Relaxed structures: YPt2Al3

One point defect at a time was put into YPt2Al3: Pt vacancy; Y-on-Pt antisite; N interstitial. The perfect cell has 54 atoms. Its lattice was held, and the atoms relaxed.

YPt2Al3 (P-3m1), relaxed in r2SCAN:
{"group": "P-3m1", "cell": {"a": 5.377, "c": 4.178}, "sites": [["Al", "3f", 0, 0.5, 0.5], ["Pt", "2d", "1/3", "2/3", 0.9995], ["Y", "1a", 0, 0, 0]]}

YPt2Al3 (P-3m1), relaxed in PBEsol:
{"group": "P-3m1", "cell": {"a": 5.35, "c": 4.168}, "sites": [["Al", "3f", 0, 0.5, 0.5], ["Pt", "2d", "1/3", "2/3", 0.9996], ["Y", "1a", 0, 0, 0]]}

A neutral Pt vacancy in YPt2Al3 (P-3m1), 54-atom cell, relaxed in r2SCAN:
{"group": "R3m", "cell": {"a": 16.132, "c": 12.535}, "sites": [["Al", "9b", 0.11, 0.055, 0.7254], ["Al", "9b", 0.1102, 0.0551, 0.0526], ["Al", "9b", 0.1116, 0.0558, 0.3888], ["Al", "18c", 0.1113, 0.3873, 0.0549], ["Al", "18c", 0.1114, 0.3882, 0.3896], ["Al", "18c", 0.1114, 0.3877, 0.7221], ["Pt", "3a", 0, 0, 0.2245], ["Pt", "3a", 0, 0, 0.553], ["Pt", "9b", 0.2197, 0.1099, 0.221], ["Pt", "9b", 0.2198, 0.1099, 0.8888], ["Pt", "9b", 0.2202, 0.1101, 0.5572], ["Pt", "18c", 0.0009, 0.3339, 0.2221], ["Y", "9b", 0.1101, 0.2203, 0.8893], ["Y", "9b", 0.1103, 0.2207, 0.5574], ["Y", "9b", 0.111, 0.222, 0.2201]]}

A neutral Pt vacancy in YPt2Al3 (P-3m1), 54-atom cell, relaxed in PBEsol:
{"group": "R3m", "cell": {"a": 16.05, "c": 12.504}, "sites": [["Al", "9b", 0.1098, 0.0549, 0.0599], ["Al", "9b", 0.1099, 0.055, 0.3848], ["Al", "9b", 0.1115, 0.0558, 0.7221], ["Al", "18c", 0.1113, 0.3882, 0.7228], ["Al", "18c", 0.1113, 0.3879, 0.0556], ["Al", "18c", 0.1114, 0.3874, 0.3882], ["Pt", "3a", 0, 0, 0.5574], ["Pt", "3a", 0, 0, 0.8868], ["Pt", "9b", 0.2196, 0.1098, 0.5543], ["Pt", "9b", 0.2201, 0.11, 0.8905], ["Pt", "9b", 0.2215, 0.1107, 0.2222], ["Pt", "18c", 0.001, 0.334, 0.5555], ["Y", "9b", 0.1102, 0.2203, 0.8909], ["Y", "9b", 0.1102, 0.2204, 0.2227], ["Y", "9b", 0.1109, 0.2219, 0.5531]]}

A neutral Y-on-Pt antisite in YPt2Al3 (P-3m1), 54-atom cell, relaxed in r2SCAN:
{"group": "R3m", "cell": {"a": 16.132, "c": 12.535}, "sites": [["Al", "9b", 0.1137, 0.0569, 0.3893], ["Al", "9b", 0.1141, 0.057, 0.7083], ["Al", "9b", 0.1141, 0.0571, 0.069], ["Al", "18c", 0.1105, 0.3863, 0.0558], ["Al", "18c", 0.1108, 0.3853, 0.7195], ["Al", "18c", 0.1111, 0.3864, 0.3913], ["Pt", "3a", 0, 0, 0.231], ["Pt", "3a", 0, 0, 0.5464], ["Pt", "9b", 0.211, 0.1055, 0.8889], ["Pt", "9b", 0.221, 0.442, 0.2219], ["Pt", "9b", 0.2219, 0.4437, 0.8897], ["Pt", "18c", 0.0003, 0.3343, 0.8887], ["Y", "3a", 0, 0, 0.8885], ["Y", "9b", 0.1029, 0.5515, 0.5543], ["Y", "9b", 0.1099, 0.5549, 0.8921], ["Y", "9b", 0.1103, 0.5551, 0.2204]]}

A neutral Y-on-Pt antisite in YPt2Al3 (P-3m1), 54-atom cell, relaxed in PBEsol:
{"group": "R3m", "cell": {"a": 16.05, "c": 12.504}, "sites": [["Al", "9b", 0.1138, 0.0569, 0.7225], ["Al", "9b", 0.1138, 0.0569, 0.0423], ["Al", "9b", 0.1139, 0.0569, 0.4017], ["Al", "18c", 0.1105, 0.3861, 0.3891], ["Al", "18c", 0.1108, 0.3851, 0.0528], ["Al", "18c", 0.1111, 0.3862, 0.7248], ["Pt", "3a", 0, 0, 0.5642], ["Pt", "3a", 0, 0, 0.8799], ["Pt", "9b", 0.2119, 0.1059, 0.2222], ["Pt", "9b", 0.2209, 0.4419, 0.5553], ["Pt", "9b", 0.2217, 0.4434, 0.2229], ["Pt", "18c", 0.0004, 0.3347, 0.2221], ["Y", "3a", 0, 0, 0.2218], ["Y", "9b", 0.1033, 0.5517, 0.8879], ["Y", "9b", 0.1101, 0.555, 0.2252], ["Y", "9b", 0.1106, 0.5553, 0.5539]]}

A neutral N interstitial in YPt2Al3 (P-3m1), 54-atom cell, relaxed in r2SCAN:
55
Lattice="-8.0659 -4.6569 4.1782 0 9.3137 4.1782 -8.0659 4.6569 -4.1782" pbc="T T T"
Al -9.37 2.347 -2.102
Al -5.414 4.631 -2.077
Al -9.365 6.906 -2.089
Pt -2.682 1.448 -0.004
Pt -13.385 1.489 -0.011
Pt -8.05 1.513 0
Pt -10.729 3.023 0.011
Pt -5.317 3.061 0.047
Y -13.412 4.604 0
Y -8.051 4.612 0.007
Pt -10.747 6.095 0.012
Pt -5.321 6.155 0.032
Pt -7.979 7.703 0.004
Y -5.355 9.284 0.024
Pt -8.058 10.792 -0.047
Y -10.72 9.249 0.056
Al -9.386 -2.356 2.114
Al -4.026 -2.325 2.086
Al -8.009 -0.037 2.097
Al -2.713 -0.018 2.087
Al -14.76 2.341 2.091
Al -12.105 2.324 2.092
Al -9.367 2.309 2.102
Al -6.677 2.273 2.088
Al -3.818 2.599 2.089
N -2.303 3.989 2.089
Al -10.73 4.603 2.117
Al -0.342 4.606 2.089
Al -5.59 4.651 2.092
Al -14.761 6.919 2.09
Al -12.096 6.918 2.081
Al -9.398 6.95 2.065
Al -6.714 6.994 2.117
Al -4.075 7.058 2.089
Al -13.448 9.267 2.076
Al -8.057 9.294 2.082
Al -6.708 11.618 2.089
Al -4.021 11.625 2.096
Y -10.716 -0.062 4.123
Pt -5.324 3.039 4.128
Pt -2.67 7.685 4.146
Pt -7.971 -1.616 4.166
Pt -8.036 1.474 4.228
Pt -10.733 3.02 4.194
Y -8.051 4.63 4.178
Pt -5.315 6.149 4.162
Pt -10.73 6.203 4.174
Pt -13.417 7.728 4.178
Pt -8.073 7.737 4.182
Y -16.1 9.278 4.171
Y -10.726 9.265 4.178
Y -5.362 9.279 4.155
Al -10.766 4.655 6.24
Al -6.688 6.937 6.24
Al -9.299 2.51 6.265

A neutral N interstitial in YPt2Al3 (P-3m1), 54-atom cell, relaxed in PBEsol:
55
Lattice="-8.0252 -4.6334 4.168 0 9.2667 4.168 -8.0252 4.6334 -4.168" pbc="T T T"
Al -9.321 2.343 -2.096
Al -5.394 4.611 -2.072
Al -9.31 6.859 -2.084
Pt -2.668 1.446 -0.004
Pt -13.322 1.482 -0.01
Pt -8.012 1.507 0
Pt -10.673 3.011 0.01
Pt -5.295 3.048 0.04
Y -13.345 4.581 0
Y -8.011 4.59 0.008
Pt -10.692 6.071 0.011
Pt -5.301 6.126 0.027
Pt -7.944 7.667 0.004
Y -5.326 9.236 0.023
Pt -8.017 10.742 -0.04
Y -10.667 9.205 0.051
Al -7.975 -0.04 2.091
Al -2.724 -0.016 2.082
Al -6.626 2.238 2.081
Al -12.036 2.305 2.086
Al -9.311 2.302 2.097
Al -14.674 2.351 2.086
Al -3.804 2.585 2.084
N -2.305 3.992 2.084
Al -10.672 4.581 2.111
Al -5.567 4.624 2.086
Al -0.336 4.587 2.084
Al -14.675 6.857 2.087
Al -12.028 6.886 2.077
Al -9.344 6.91 2.059
Al -6.67 6.968 2.112
Al -4.038 6.993 2.084
Al -8.021 9.248 2.077
Al -12.029 11.576 2.082
Al -6.672 11.555 2.084
Al -3.999 11.571 2.091
Y -10.663 -0.059 4.116
Pt -5.302 3.025 4.126
Pt -2.655 7.653 4.141
Y -5.336 9.23 4.144
Pt -7.937 -1.605 4.157
Pt -7.994 1.471 4.21
Pt -10.677 3.006 4.181
Y -8.01 4.607 4.168
Pt -5.29 6.116 4.154
Pt -10.675 6.175 4.164
Pt -13.349 7.692 4.167
Pt -8.036 7.699 4.172
Y -16.021 9.233 4.16
Y -10.673 9.22 4.168
Al -9.247 2.5 6.25
Al -10.725 4.628 6.224
Al -5.364 4.581 6.239
Al -6.657 6.899 6.224
Al -9.338 6.914 6.277
